Relaxed structures: Y2ScAlO6

One point defect at a time was put into Y2ScAlO6: O vacancy (next to 1 Al, 1 Sc and 2 Y); Y vacancy (site 2 of 2); Sc-on-Y antisite (site 2 of 2). The perfect cell has 40 atoms. Its lattice was held, and the atoms relaxed.

Y2ScAlO6 (R3), relaxed in r2SCAN:
{"group": "R3", "cell": {"a": 5.427, "c": 13.514}, "sites": [["Al", "3a", 0, 0, 0.3506], ["O", "9b", 0.0033, 0.5971, 0.0885], ["O", "9b", 0.0838, 0.3613, 0.9277], ["Sc", "3a", 0, 0, 0.8534], ["Y", "3a", 0, 0, 0.1235], ["Y", "3a", 0, 0, 0.6238]]}

Y2ScAlO6 (R3), relaxed in r2SCAN+rVV10:
{"group": "R3", "cell": {"a": 5.42, "c": 13.401}, "sites": [["Al", "3a", 0, 0, 0.6493], ["O", "9b", 0.0276, 0.4178, 0.4051], ["O", "9b", 0.0741, 0.7367, 0.2441], ["Sc", "3a", 0, 0, 0.1468], ["Y", "3a", 0, 0, 0.3784], ["Y", "3a", 0, 0, 0.878]]}

A neutral O vacancy (next to 1 Al, 1 Sc and 2 Y) in Y2ScAlO6 (R3), 40-atom cell, relaxed in r2SCAN:
39
Lattice="0 -6.2662 -4.5046 -5.4267 3.1331 -4.5046 5.4267 3.1331 -4.5046" pbc="T T T"
Y -0.011 -0.003 -11.832
O -0.529 -1.443 -9.964
O 1.493 0.269 -9.986
O -1.001 1.16 -9.954
Y -2.717 -1.565 -9.587
Y 2.724 -1.552 -9.59
Y -0.011 3.13 -9.571
Al 0.001 0.002 -8.76
O 3.228 -3.157 -7.805
O -2.198 -3.137 -7.803
O -4.335 -1.235 -7.828
O 1.087 -1.212 -7.801
O 3.848 -0.362 -7.796
O -1.581 -0.33 -7.76
O 0.529 1.555 -7.805
O -1.621 3.476 -7.814
O 1.106 4.384 -7.812
Y 0.007 -3.14 -7.378
Y 2.741 1.56 -7.369
Y -2.715 1.579 -7.336
Sc -2.727 -1.563 -6.477
Sc 2.707 -1.567 -6.48
Sc 0.014 3.128 -6.477
O -0.527 -4.556 -5.493
O 1.471 -2.863 -5.496
O -3.248 0.134 -5.481
O 2.188 0.132 -5.487
O -1.207 1.83 -5.477
O 4.225 1.826 -5.492
O -3.687 2.745 -5.491
O 1.745 2.753 -5.479
Y -0.009 -0.02 -5.118
Al -0.001 -3.151 -4.271
Al -2.715 1.572 -4.268
Al 2.711 1.566 -4.283
O 0.501 -1.582 -3.342
O -1.628 0.36 -3.306
O 1.119 1.222 -3.316
Sc -0.001 0.009 -1.999

A neutral O vacancy (next to 1 Al, 1 Sc and 2 Y) in Y2ScAlO6 (R3), 40-atom cell, relaxed in PBEsol:
39
Lattice="0 -6.2444 -4.4989 -5.4078 3.1222 -4.4989 5.4078 3.1222 -4.4989" pbc="T T T"
Y -0.015 -0.002 -11.804
O -0.535 -1.438 -9.959
O 1.489 0.262 -9.98
O -0.998 1.159 -9.944
Y -2.708 -1.557 -9.556
Y 2.717 -1.544 -9.56
Y -0.012 3.118 -9.547
Al 0 0.001 -8.746
O -2.183 -3.116 -7.795
O 3.222 -3.138 -7.8
O -4.317 -1.238 -7.818
O 1.086 -1.22 -7.793
O 3.826 -0.366 -7.782
O 0.535 1.558 -7.799
O -1.611 3.453 -7.81
O 1.088 4.373 -7.809
O -1.584 -0.332 -7.746
Y 0.008 -3.131 -7.358
Y 2.735 1.554 -7.353
Y -2.702 1.574 -7.312
Sc -2.726 -1.558 -6.466
Sc 2.696 -1.562 -6.467
Sc 0.016 3.119 -6.468
O -0.532 -4.544 -5.491
O 1.467 -2.861 -5.499
O -3.241 0.132 -5.479
O 2.171 0.134 -5.491
O -1.197 1.817 -5.478
O 4.214 1.811 -5.497
O -3.666 2.744 -5.492
O 1.746 2.753 -5.485
Y -0.006 -0.015 -5.092
Al -0.008 -3.133 -4.269
Al -2.705 1.568 -4.261
Al 2.703 1.562 -4.282
O 0.512 -1.567 -3.339
O -1.615 0.349 -3.308
O 1.101 1.219 -3.321
Sc 0.001 0.008 -1.994

A neutral O vacancy (next to 1 Al, 1 Sc and 2 Y) in Y2ScAlO6 (R3), 40-atom cell, relaxed in r2SCAN+rVV10:
39
Lattice="0 -6.2586 -4.4671 -5.4201 3.1293 -4.4671 5.4201 3.1293 -4.4671" pbc="T T T"
Y -0.007 0.001 -11.753
O -0.528 -1.444 -9.87
O 1.487 0.273 -9.898
O -1.006 1.155 -9.86
Y -2.719 -1.563 -9.539
Y 2.721 -1.55 -9.543
Y -0.012 3.124 -9.516
Al 0.001 0.001 -8.684
O -4.327 -1.222 -7.756
O 3.223 -3.158 -7.729
O -2.201 -3.136 -7.726
O 1.087 -1.205 -7.728
O 3.851 -0.363 -7.723
O -1.565 -0.33 -7.673
O 0.526 1.549 -7.729
O -1.62 3.475 -7.739
O 1.108 4.378 -7.735
Y 0.009 -3.139 -7.347
Y -2.714 1.575 -7.294
Y 2.738 1.557 -7.323
Sc -2.719 -1.562 -6.423
Sc 2.705 -1.566 -6.43
Sc 0.012 3.125 -6.424
O -0.522 -4.552 -5.443
O 1.468 -2.855 -5.448
O -3.242 0.133 -5.429
O 2.19 0.13 -5.435
O -1.206 1.833 -5.421
O 4.219 1.827 -5.44
O -3.688 2.737 -5.438
O 1.736 2.748 -5.421
Y -0.011 -0.023 -5.112
Al -0.004 -3.143 -4.241
Al -2.713 1.57 -4.23
Al 2.709 1.563 -4.244
O 0.494 -1.579 -3.313
O -1.631 0.365 -3.266
O 1.127 1.218 -3.275
Sc -0.003 0.007 -1.987

A neutral Y vacancy (site 2 of 2) in Y2ScAlO6 (R3), 40-atom cell, spin-polarized, relaxed in r2SCAN:
{"group": "R3", "cell": {"a": 10.853, "c": 13.514}, "sites": [["Al", "3a", 0, 0, 0.3532], ["Al", "9b", 0.0022, 0.5039, 0.3445], ["O", "9b", 0.0129, 0.8026, 0.5934], ["O", "9b", 0.0146, 0.31, 0.5901], ["O", "9b", 0.0323, 0.1676, 0.7492], ["O", "9b", 0.0413, 0.8734, 0.2839], ["O", "9b", 0.0442, 0.6715, 0.7566], ["O", "9b", 0.1169, 0.4458, 0.7517], ["O", "9b", 0.165, 0.0403, 0.4329], ["O", "9b", 0.1837, 0.1419, 0.9219], ["Sc", "3a", 0, 0, 0.8517], ["Sc", "9b", 0.0097, 0.5073, 0.8558], ["Y", "3a", 0, 0, 0.6121], ["Y", "9b", 0.0059, 0.5056, 0.1168], ["Y", "9b", 0.1638, 0.8283, 0.956]]}

A neutral Y vacancy (site 2 of 2) in Y2ScAlO6 (R3), 40-atom cell, spin-polarized, relaxed in PBEsol:
{"group": "R3", "cell": {"a": 10.816, "c": 13.497}, "sites": [["Al", "3a", 0, 0, 0.3569], ["Al", "9b", 0.0003, 0.4984, 0.3455], ["O", "9b", 0.0029, 0.2232, 0.082], ["O", "9b", 0.0134, 0.8013, 0.5923], ["O", "9b", 0.0146, 0.3127, 0.5871], ["O", "9b", 0.0276, 0.1635, 0.745], ["O", "9b", 0.043, 0.873, 0.2893], ["O", "9b", 0.0461, 0.6744, 0.7572], ["O", "9b", 0.1623, 0.042, 0.4373], ["O", "9b", 0.183, 0.1407, 0.9194], ["Sc", "3a", 0, 0, 0.8479], ["Sc", "9b", 0.0149, 0.5085, 0.8545], ["Y", "3a", 0, 0, 0.6108], ["Y", "9b", 0.0022, 0.507, 0.626], ["Y", "9b", 0.0074, 0.5056, 0.1177]]}

A neutral Y vacancy (site 2 of 2) in Y2ScAlO6 (R3), 40-atom cell, spin-polarized, relaxed in r2SCAN+rVV10:
{"group": "R3", "cell": {"a": 10.84, "c": 13.401}, "sites": [["Al", "3a", 0, 0, 0.3534], ["Al", "9b", 0.002, 0.5037, 0.3447], ["O", "9b", 0.0126, 0.8021, 0.5941], ["O", "9b", 0.0141, 0.3094, 0.5908], ["O", "9b", 0.0333, 0.1685, 0.7502], ["O", "9b", 0.0411, 0.8731, 0.2844], ["O", "9b", 0.0447, 0.672, 0.7574], ["O", "9b", 0.1179, 0.4467, 0.7522], ["O", "9b", 0.1639, 0.0399, 0.434], ["O", "9b", 0.184, 0.1413, 0.922], ["Sc", "3a", 0, 0, 0.8514], ["Sc", "9b", 0.0095, 0.5074, 0.8554], ["Y", "3a", 0, 0, 0.6088], ["Y", "9b", 0.0057, 0.5055, 0.1152], ["Y", "9b", 0.1634, 0.8286, 0.9535]]}

A neutral Sc-on-Y antisite (site 2 of 2) in Y2ScAlO6 (R3), 40-atom cell, relaxed in r2SCAN:
{"group": "R3", "cell": {"a": 10.853, "c": 13.514}, "sites": [["Al", "3a", 0, 0, 0.3521], ["Al", "9b", 0.1671, 0.8302, 0.684], ["O", "9b", 0.0011, 0.7014, 0.0864], ["O", "9b", 0.0123, 0.8047, 0.5939], ["O", "9b", 0.0129, 0.3063, 0.5961], ["O", "9b", 0.0248, 0.8752, 0.2597], ["O", "9b", 0.0395, 0.1715, 0.756], ["O", "9b", 0.1471, 0.4773, 0.7561], ["O", "9b", 0.1666, 0.034, 0.4215], ["O", "9b", 0.1842, 0.1406, 0.9235], ["Sc", "3a", 0, 0, 0.1395], ["Sc", "3a", 0, 0, 0.8546], ["Sc", "9b", 0.0024, 0.5008, 0.8527], ["Y", "3a", 0, 0, 0.6244], ["Y", "9b", 0.0025, 0.5022, 0.6235], ["Y", "9b", 0.1665, 0.8317, 0.4563]]}

A neutral Sc-on-Y antisite (site 2 of 2) in Y2ScAlO6 (R3), 40-atom cell, relaxed in PBEsol:
{"group": "R3", "cell": {"a": 10.816, "c": 13.497}, "sites": [["Al", "3a", 0, 0, 0.352], ["Al", "9b", 0.1672, 0.8304, 0.6841], ["O", "9b", 0.0018, 0.7011, 0.0864], ["O", "9b", 0.0124, 0.8054, 0.5934], ["O", "9b", 0.0131, 0.3069, 0.5954], ["O", "9b", 0.0242, 0.8745, 0.2592], ["O", "9b", 0.0382, 0.1703, 0.7557], ["O", "9b", 0.1472, 0.4784, 0.7558], ["O", "9b", 0.1677, 0.034, 0.4212], ["O", "9b", 0.184, 0.1412, 0.9232], ["Sc", "3a", 0, 0, 0.1394], ["Sc", "3a", 0, 0, 0.8547], ["Sc", "9b", 0.0025, 0.5008, 0.853], ["Y", "3a", 0, 0, 0.6256], ["Y", "9b", 0.0023, 0.5021, 0.6247], ["Y", "9b", 0.1664, 0.8318, 0.4574]]}

A neutral Sc-on-Y antisite (site 2 of 2) in Y2ScAlO6 (R3), 40-atom cell, relaxed in r2SCAN+rVV10:
{"group": "R3", "cell": {"a": 10.84, "c": 13.401}, "sites": [["Al", "3a", 0, 0, 0.3526], ["Al", "9b", 0.1672, 0.8302, 0.6839], ["O", "9b", 0.001, 0.7019, 0.087], ["O", "9b", 0.012, 0.8041, 0.5945], ["O", "9b", 0.0127, 0.3059, 0.5968], ["O", "9b", 0.0255, 0.8755, 0.2606], ["O", "9b", 0.0404, 0.172, 0.7567], ["O", "9b", 0.1473, 0.477, 0.7568], ["O", "9b", 0.1661, 0.0341, 0.4225], ["O", "9b", 0.1845, 0.1403, 0.9234], ["Sc", "3a", 0, 0, 0.139], ["Sc", "3a", 0, 0, 0.8544], ["Sc", "9b", 0.0024, 0.5006, 0.8525], ["Y", "3a", 0, 0, 0.6221], ["Y", "9b", 0.0026, 0.5024, 0.6213], ["Y", "9b", 0.1665, 0.8314, 0.4546]]}
